Relaxed structures: Sc4AlInN6

The amount of O in Sc4AlInN6 was varied, by putting it in place of one N atom (next to 2 Al, 1 In and 3 Sc) in cells of 24 and 12 atoms. In each cell the atoms and the lattice relaxed.

O substituting for N (next to 2 Al, 1 In and 3 Sc) in Sc4AlInN6 (C2/m), 8.33% O, relaxed in PBE:
24
Lattice="-6.3644 -0.0008 0.0015 3.1815 -5.5058 0.0162 1.5897 2.7299 7.7075" pbc="T T T"
In 1.592 -2.76 0.013
N -4.777 -0.834 1.208
N -3.178 -3.805 1.278
N -0.007 -3.805 1.276
O -1.596 -0.868 1.305
Sc -3.204 -1.851 2.588
Sc 0.019 -1.848 2.585
Sc -4.777 0.894 2.559
Sc -1.59 0.908 2.569
N -1.592 -2.736 3.838
N 1.589 -2.745 3.828
N -3.18 -0.045 3.888
N -0.005 -0.045 3.886
Sc -1.594 -0.946 5.144
Sc -3.185 1.816 5.136
Sc 3.183 -3.673 5.18
Sc 1.593 -0.939 5.152
N 3.181 -1.956 6.544
N 0 -1.94 6.494
N -1.585 1.047 6.478
N 1.584 1.042 6.473
Al -1.5 -2.733 7.65
Al 1.501 -2.735 7.651
In -0.002 -0.034 7.687

O substituting for N (next to 2 Al, 1 In and 3 Sc) in Sc4AlInN6 (C2/m), 16.7% O, relaxed in PBE:
12
Lattice="-3.1921 0 0 0 5.4871 -0.0586 1.5961 -2.6623 -7.7413" pbc="T T T"
N -1.596 -1.024 -6.529
O 0 1.899 -6.431
Sc 0 3.677 -5.211
Sc -1.596 0.928 -5.14
N 0 0.042 -3.909
N -1.596 2.748 -3.892
Sc -1.596 -0.882 -2.597
Sc 0 1.86 -2.64
N -1.596 0.85 -1.223
N 0 3.869 -1.216
Al 0 0.143 -0.194
In -1.596 2.758 -0.047
